Relaxed structures: Ta4Mn

Films of Ta4Mn with (110) faces were cut to different thicknesses. Each has the bulk's composition, and bare surfaces. Indices refer to the conventional cell of the ordered crystal (I4/m). On the cubic axes of the simpler crystal in which Mn and Ta aren't told apart, (110) is of the type {310}. The in-plane lattice was held at the bulk's, and all atoms relaxed.

The (110) surface of Ta4Mn (I4/m), 5.1 Å film, relaxed in r2SCAN:
5
Lattice="5.3754 0.0115 0 -0.9183 2.9934 0 0 0 16.8512" pbc="T T F"
Ta 0.801 0.246 6.668
Ta 2.532 2.414 7.367
Mn -0.459 1.497 8.426
Ta 1.925 0.591 9.484
Ta 3.656 2.759 10.184

The (110) surface of Ta4Mn (I4/m), 5.1 Å film, relaxed in PBEsol:
5
Lattice="5.3269 0 0 -0.9164 2.9872 0 0 0 16.8512" pbc="T T F"
Ta 0.762 0.234 6.684
Ta 2.487 2.397 7.391
Mn -0.458 1.494 8.426
Ta 1.923 0.59 9.46
Ta 3.649 2.753 10.168

The (110) surface of Ta4Mn (I4/m), 5.1 Å film, relaxed in r2SCAN+rVV10:
5
Lattice="5.3568 0.01 0 -0.916 2.9857 0 0 0 16.8512" pbc="T T F"
Ta 0.801 0.246 6.662
Ta 2.527 2.408 7.367
Mn -0.458 1.493 8.426
Ta 1.914 0.587 9.484
Ta 3.64 2.75 10.189

The (110) surface of Ta4Mn (I4/m), 10.2 Å film, relaxed in r2SCAN:
10
Lattice="5.3754 0.0115 0 -0.9183 2.9934 0 0 0 21.9438" pbc="T T F"
Ta 0.69 0.212 6.676
Ta 2.453 2.39 7.318
Mn 4.858 1.49 8.442
Ta 1.858 0.57 9.405
Ta 3.476 2.704 10.361
Ta 0.522 1.798 11.583
Ta 3.059 0.938 12.539
Mn 0.059 0.018 13.502
Ta 1.545 2.112 14.625
Ta 4.226 1.297 15.268

The (110) surface of Ta4Mn (I4/m), 10.2 Å film, relaxed in PBEsol:
10
Lattice="5.3269 0 0 -0.9164 2.9872 0 0 0 21.9438" pbc="T T F"
Ta 0.627 0.192 6.724
Ta 2.391 2.368 7.339
Mn 4.815 1.477 8.482
Ta 1.855 0.569 9.414
Ta 3.439 2.689 10.38
Ta 0.513 1.792 11.564
Ta 3.013 0.924 12.53
Mn 0.053 0.016 13.462
Ta 1.561 2.113 14.605
Ta 4.241 1.301 15.219

The (110) surface of Ta4Mn (I4/m), 10.2 Å film, relaxed in r2SCAN+rVV10:
10
Lattice="5.3568 0.01 0 -0.916 2.9857 0 0 0 21.9438" pbc="T T F"
Ta 0.69 0.212 6.68
Ta 2.448 2.384 7.324
Mn 4.843 1.486 8.451
Ta 1.852 0.568 9.408
Ta 3.464 2.696 10.363
Ta 0.519 1.793 11.581
Ta 3.047 0.935 12.536
Mn 0.056 0.017 13.492
Ta 1.535 2.104 14.62
Ta 4.209 1.291 15.264

The (110) surface of Ta4Mn (I4/m), 15.3 Å film, relaxed in r2SCAN:
15
Lattice="5.3754 0.0115 0 -0.9183 2.9934 0 0 0 27.0364" pbc="T T F"
Ta 0.683 0.21 6.653
Ta 2.448 2.388 7.278
Mn 4.857 1.49 8.423
Ta 1.848 0.567 9.383
Ta 3.465 2.701 10.33
Ta 0.501 1.791 11.58
Ta 3.067 0.941 12.518
Mn 0 0 13.518
Ta 1.39 2.064 14.518
Ta 3.956 1.214 15.456
Ta 0.992 0.304 16.707
Ta 2.609 2.438 17.653
Mn -0.4 1.515 18.614
Ta 2.01 0.616 19.758
Ta 3.774 2.795 20.384

The (110) surface of Ta4Mn (I4/m), 15.3 Å film, relaxed in PBEsol:
15
Lattice="5.3269 0 0 -0.9164 2.9872 0 0 0 27.0364" pbc="T T F"
Ta 0.625 0.192 6.724
Ta 2.39 2.367 7.329
Mn 4.822 1.479 8.484
Ta 1.852 0.568 9.415
Ta 3.437 2.689 10.374
Ta 0.5 1.787 11.585
Ta 3.03 0.929 12.523
Mn 0 0 13.518
Ta 1.381 2.058 14.513
Ta 3.911 1.2 15.451
Ta 0.973 0.299 16.663
Ta 2.558 2.419 17.621
Mn -0.411 1.508 18.552
Ta 2.021 0.62 19.707
Ta 3.785 2.795 20.313

The (110) surface of Ta4Mn (I4/m), 15.3 Å film, relaxed in r2SCAN+rVV10:
15
Lattice="5.3568 0.01 0 -0.916 2.9857 0 0 0 27.0364" pbc="T T F"
Ta 0.684 0.21 6.663
Ta 2.444 2.383 7.293
Mn 4.843 1.486 8.44
Ta 1.843 0.565 9.395
Ta 3.452 2.692 10.34
Ta 0.498 1.786 11.586
Ta 3.055 0.937 12.521
Mn 0 0 13.518
Ta 1.386 2.059 14.515
Ta 3.943 1.21 15.451
Ta 0.989 0.303 16.696
Ta 2.598 2.43 17.642
Mn -0.402 1.51 18.597
Ta 1.996 0.612 19.743
Ta 3.757 2.786 20.373
